Hexagonal NiPd from first principles

This crystal was built from Ni (Fm-3m) by relaxing it anew from the hcp structure, then making a 1 + 1 superlattice of Ni and Pd (0001) planes.

Method
Structure relaxed by PBE in the program VASP. Also run on that structure: r2SCAN (Quantum ESPRESSO). Relaxed separately: the machine-learned potential PET-OMat-S and PBEsol (Quantum ESPRESSO).

Computing times, on virtual CPUs of a shared server
Method | k-points | One run
PBE (VASP) | 16×16×8 | not given
PBEsol (Quantum ESPRESSO) | 16×16×8 | 3.1 min on 1 CPU
r2SCAN (Quantum ESPRESSO) | 16×16×8 | 7.3 min on 6 CPUs
PET-OMat-S | n/a | under 1 s on 1 CPU
One run is the wall time to compute the 2-atom cell from scratch, at fixed geometry with those k-points, plus any analysis of its bands, orbitals and charges, which differs between methods.

The density of states is a broadened average over interpolated bands, and can be 20% or more from the value at the Fermi level itself. Bulk NiPd (1 + 1 superlattice) was computed with parallel spins. At its relaxed geometry under PBE, the lower of two antiparallel starts ends about 50 meV per magnetic atom higher, and no other order was tried.

Structure
Hexagonal, P-6m2 (No. 187), with a = 2.703 Å, c = 4.235 Å
Pd 1c (1/3, 2/3, 0)
Ni 1f (2/3, 1/3, 1/2)

Properties
Property | PBE | PET-OMat-S | r2SCAN | PBEsol
Formation energy (eV/atom) | 0.089 | 0.084 | n/a | 0.100
Spin moment per atom (μB) | 0.54 | n/a | 0.56 | 0.54
Volume per atom (Å³) | 13.40 | 13.31 | n/a | 12.80
Bulk modulus (GPa) | n/a | 179 | n/a | n/a
Density of states within 0.4 eV of E_F (states/eV per atom) | 1.65 | n/a | 1.50 | 1.59

It has no band gap in PBE, and the states at the Fermi level are mainly Ni d and Pd d.

Experiment
A sample of this composition has been made, with a cell that fits Fm-3m (quoted by Loria et al., 2018).

Stability
At 0 K, PET-OMat-S finds no imaginary vibration in a supercell of 64 atoms. In PBE it is unstable against its elements.